Relaxed structures: BN

One point defect at a time was put into strained BN: B interstitial; H interstitial. The perfect cell has 32 atoms. Its lattice was held, and the atoms relaxed.

A neutral B interstitial in BN (Cmc21), under +1.6% of biaxial strain in the (11-20) plane, 32-atom cell, spin-polarized, relaxed in PBEsol (VASP):
33
Lattice="4.2726 -4.4742 0 -4.2726 -4.4742 0 4.2726 0 -5.0695" pbc="T T T"
B 4.269 -2.981 -5.06
B 2.129 -5.952 -5.001
N 3.715 -5.976 -5.042
N 5.86 -2.929 -5.016
B -0.058 -5.178 -3.866
N 1.472 -5.006 -3.923
B 2.14 -3.636 -3.856
N 3.724 -8.21 -3.815
B 4.316 -5.259 -3.806
N 5.903 -5.263 -3.836
N 3.735 -3.752 -3.805
B 6.409 -3.79 -3.82
N 1.598 -7.714 -2.535
B 2.532 -6.55 -2.535
N 3.935 -6.068 -2.535
N -0.489 -5.979 -2.535
B 1.667 -5.384 -2.535
B 0.095 -3.035 -2.535
N 1.661 -2.969 -2.535
B 4.289 -3.033 -2.535
B 2.162 -1.494 -2.535
B 4.316 -5.259 -1.264
N 3.735 -3.752 -1.265
N -0.549 -3.736 -1.254
B -0.058 -5.178 -1.203
B -2.136 -3.79 -1.249
B 2.14 -3.636 -1.213
N 1.63 -0.789 -1.234
N 1.472 -5.006 -1.146
B 2.129 -5.952 -0.069
N -2.686 -2.929 -0.053
B -0.004 -7.456 -0.01
N -0.557 -1.502 -0.027

A neutral H interstitial in BN (Cmc21), under +1.6% of biaxial strain in the (11-20) plane, 32-atom cell, spin-polarized, relaxed in PBEsol (VASP):
33
Lattice="4.2726 -4.4742 0 -4.2726 -4.4742 0 4.2726 0 -5.0695" pbc="T T T"
B 4.384 -7.452 -5.053
B 2.163 -5.986 -5.064
N 3.757 -5.993 -5.06
B 6.435 -5.945 -5.068
N 1.683 -2.96 -5.04
B 4.247 -2.964 -5.041
N 5.815 -2.968 -5.045
N 3.756 -8.208 -3.827
B 0.022 -5.217 -3.805
N 1.624 -5.21 -3.806
B 4.295 -5.217 -3.8
N 5.896 -5.21 -3.799
B 2.163 -3.725 -3.781
N 3.756 -3.734 -3.777
B 6.435 -3.725 -3.823
N 1.683 -7.434 -2.564
B -0.025 -2.964 -2.563
N 1.543 -2.968 -2.56
B 4.384 -2.978 -2.552
N -0.516 -5.993 -2.544
B 2.162 -5.945 -2.537
N 3.757 -5.942 -2.528
B 2.163 -1.512 -2.54
B -0.023 -5.259 -1.267
N 1.544 -5.25 -1.267
B 4.382 -5.234 -1.267
B -2.094 -3.726 -1.267
N -0.533 -3.733 -1.267
B 1.764 -3.733 -1.267
H 2.993 -3.742 -1.267
N 4.138 -3.732 -1.267
N 1.68 -0.779 -1.267
N -0.516 -1.468 -0.007
